Computed properties of YAuInAl4 (P4/mmm)

This crystal was built from YRhInAl4 (P4/mmm) by replacing Rh by Au.

Method
Our DFT code relaxed the cell in r2SCAN, with our DFT code's soft PAW datasets, plane waves to 500 eV, Gaussian smearing of 0.1 eV. A copy was also relaxed with PBEsol (our DFT code) and the machine-learned potential SevenNet-l3i5.

Computing times, on virtual CPUs of a shared AMD EPYC server
Method | k-points | One run
r2SCAN (our DFT code) | 9×9×6 | 49 s on 1 CPU
PBEsol (our DFT code) | 9×9×6 | 33 s on 1 CPU
r2SCAN+SOC (our DFT code) | 9×9×6 | 83 s on 1 CPU
MS-B86bl (VASP) | 9×9×6 | not given
HSE06 (our DFT code) | 7×7×5 | 39 s on 4 CPUs
SevenNet-l3i5 | n/a | under 1 s on 1 CPU
One run is the wall time to compute the 7-atom cell from scratch, at fixed geometry with those k-points, plus any analysis of its bands, orbitals and charges, which differs between methods.

A machine-learned potential finds that this structure, once disturbed, distorts and gains at least 6 meV per atom. The density of states is a broadened average over interpolated bands, and can be 20% or more from the value at the Fermi level itself.

Structure
data_YAuInAl4
_symmetry_space_group_name_H-M 'P4/mmm'
_symmetry_Int_Tables_number 123
_cell_length_a 4.441
_cell_length_b 4.441
_cell_length_c 7.046
_cell_angle_alpha 90
_cell_angle_beta 90
_cell_angle_gamma 90
loop_
_atom_site_label
_atom_site_fract_x
_atom_site_fract_y
_atom_site_fract_z
Al1 0 0.5 0.2987
Y1 0 0 0
Au1 0 0 0.5
In1 0.5 0.5 0

Properties
Property | r2SCAN | PBEsol | SevenNet-l3i5
Formation energy (eV/atom) | −0.347 | −0.342 | −0.323
Volume per atom (Å³) | 19.86 | 19.57 | 20.16
Bulk modulus (GPa) | n/a | 83 | 79
Density of states at E_F (states/eV per atom) | 0.28 | 0.33 | n/a
Shear modulus (GPa) | n/a | 33 | 22
Debye temperature from elasticity (K) | n/a | 288 | 235
Highest phonon at Γ (cm⁻¹) | n/a | 318 | 300

It has no band gap in r2SCAN. It has none in HSE06 either.

Stability
At 0 K, PBEsol finds no imaginary vibration at the zone centre, though SevenNet-l3i5 finds it unstable, with imaginary vibration in a supercell of 28 atoms (down to 50i cm⁻¹).